Relaxed structures: BiSCl

One point defect at a time was put into BiSCl: Cl-on-S antisite; Bi vacancy. The perfect cell has 24 atoms. Its lattice was held, and the atoms relaxed.

A neutral Cl-on-S antisite in BiSCl (Pnma), 24-atom cell, relaxed in r2SCAN+D3(BJ) (VASP):
24
Lattice="0 -7.9774 0 7.8075 -3.9887 0 0 3.9887 9.9195" pbc="T T T"
S 6.458 -11.015 0.456
S 6.458 -6.935 0.456
Bi 1.102 -6.938 1.38
Bi 1.102 -3.034 1.38
Cl 3.834 -8.975 1.915
Cl 3.756 -4.986 1.904
Cl 7.766 -8.975 3.019
Cl 7.696 -4.986 3.071
Bi 4.995 -6.975 3.635
Bi 4.995 -2.996 3.635
S 2.515 -6.984 4.458
S 2.515 -2.988 4.458
S 5.28 -0.997 5.446
S 5.268 -4.986 5.451
Bi 2.743 -0.997 6.242
Bi 2.793 -4.986 6.285
Cl 0.17 -2.959 6.882
Cl 0.17 0.964 6.882
Cl 4.04 -3.004 8.02
Cl 4.04 1.009 8.02
Bi 6.76 -4.986 8.54
Bi 6.339 -0.997 8.553
S 1.408 -0.997 9.476
Cl 1.488 2.992 9.47

A neutral Cl-on-S antisite in BiSCl (Pnma), 24-atom cell, relaxed in PBE+D3(BJ) (GPAW):
24
Lattice="0 -7.9724 0 7.7761 -3.9862 0 0 3.9862 9.746" pbc="T T T"
S 6.436 -11.012 0.49
S 6.436 -6.926 0.49
Bi 1.141 -6.926 1.385
Bi 1.141 -3.04 1.385
Cl 3.794 -8.969 1.833
Cl 3.746 -4.983 1.814
Cl 7.736 -8.969 3.028
Cl 7.682 -4.983 3.064
Bi 5.033 -6.965 3.54
Bi 5.033 -3 3.54
S 2.508 -6.969 4.354
S 2.508 -2.996 4.354
S 5.268 -4.983 5.376
S 5.245 -0.997 5.363
Bi 2.761 -4.983 6.16
Bi 2.688 -0.997 6.152
Cl 0.122 -3.017 6.734
Cl 0.122 1.024 6.734
Cl 4.042 -2.945 7.937
Cl 4.042 0.952 7.937
Bi 6.361 -0.997 8.317
Bi 6.651 -4.983 8.445
Cl 1.431 2.99 9.246
S 1.386 -0.997 9.276

A neutral Cl-on-S antisite in BiSCl (Pnma), 24-atom cell, relaxed in LDA (CP2K):
24
Lattice="0 -7.9056 0 7.5996 -3.9528 0 0 3.9528 9.7246" pbc="T T T"
S 6.257 -10.915 0.499
S 6.257 -6.873 0.499
Bi 1.138 -6.868 1.362
Bi 1.138 -3.014 1.362
Cl 3.698 -8.894 1.842
Cl 3.664 -4.941 1.82
Cl 7.557 -8.894 3.008
Cl 7.501 -4.941 3.037
Bi 4.935 -6.908 3.555
Bi 4.935 -2.974 3.555
S 2.419 -6.912 4.333
S 2.419 -2.97 4.333
S 5.178 -4.941 5.377
S 5.155 -0.988 5.367
Bi 2.674 -4.941 6.137
Bi 2.604 -0.988 6.125
Cl 0.133 -2.986 6.728
Cl 0.133 1.01 6.728
Cl 3.939 -2.931 7.904
Cl 3.939 0.955 7.904
Bi 6.215 -0.988 8.328
Bi 6.484 -4.941 8.437
S 1.391 -0.988 9.244
Cl 1.433 2.965 9.208

A neutral Bi vacancy in BiSCl (Pnma), 24-atom cell, spin-polarized, relaxed in r2SCAN+D3(BJ) (VASP):
23
Lattice="0 -7.9774 0 7.8075 -3.9887 0 0 3.9887 9.9195" pbc="T T T"
S 6.362 -6.98 0.358
S 0.885 -6.98 0.813
Bi 0.88 -2.992 1.581
Cl 3.902 -9.139 1.809
Cl 3.902 -4.821 1.809
Cl 7.555 -8.784 3.077
Cl 7.555 -5.177 3.077
Bi 4.86 -6.98 3.552
Bi 4.971 -2.992 3.596
S 2.361 -6.98 4.39
S 2.494 -2.992 4.378
S 5.184 -5.051 5.438
S 5.184 -0.932 5.438
Bi 2.712 -5.007 6.205
Bi 2.712 -0.976 6.205
Cl 7.798 -6.98 6.739
Cl 0.096 0.997 7.035
Cl 3.955 -2.992 7.929
Cl 3.673 0.997 8.094
Bi 6.573 -5.079 8.553
Bi 6.573 -0.904 8.553
S 1.191 -4.641 9.535
S 1.191 -1.342 9.535

A neutral Bi vacancy in BiSCl (Pnma), 24-atom cell, spin-polarized, relaxed in PBE+D3(BJ) (GPAW):
23
Lattice="0 -7.9724 0 7.7761 -3.9862 0 0 3.9862 9.746" pbc="T T T"
S 6.328 -6.976 0.375
S 0.839 -6.976 0.827
Bi 0.932 -2.99 1.534
Cl 3.927 -9.141 1.738
Cl 3.927 -4.811 1.738
Cl 7.543 -8.787 3.062
Cl 7.543 -5.164 3.062
Bi 4.889 -6.976 3.46
Bi 5.021 -2.99 3.55
S 2.354 -6.976 4.27
S 2.504 -2.99 4.272
S 5.168 -5.053 5.387
S 5.168 -0.926 5.387
Bi 2.657 -5.009 6.103
Bi 2.657 -0.97 6.103
Cl 7.775 -6.976 6.584
Cl 0.079 0.997 6.862
Cl 3.92 -2.99 7.836
Cl 3.628 0.997 8.015
Bi 6.493 -5.074 8.381
Bi 6.493 -0.905 8.381
S 1.175 -4.648 9.355
S 1.175 -1.331 9.355

A neutral Bi vacancy in BiSCl (Pnma), 24-atom cell, spin-polarized, relaxed in LDA (CP2K) (doubtful):
23
Lattice="0 -7.9056 0 7.5996 -3.9528 0 0 3.9528 9.7246" pbc="T T T"
S 6.159 -6.917 0.399
S 0.801 -6.917 0.821
Bi 0.97 -2.965 1.498
Cl 3.793 -9.063 1.747
Cl 3.793 -4.772 1.747
Cl 7.384 -8.731 3.026
Cl 7.384 -5.104 3.026
Bi 4.792 -6.917 3.454
Bi 4.915 -2.965 3.558
S 2.258 -6.917 4.252
S 2.408 -2.965 4.261
S 5.082 -5.018 5.376
S 5.082 -0.911 5.376
Bi 2.574 -4.971 6.078
Bi 2.574 -0.958 6.078
Cl 0.007 -2.965 6.585
Cl 0.073 0.988 6.865
Cl 3.866 -2.965 7.802
Cl 3.536 0.988 7.993
Bi 6.341 -5.011 8.382
Bi 6.341 -0.918 8.382
S 1.186 -4.603 9.337
S 1.186 -1.326 9.337
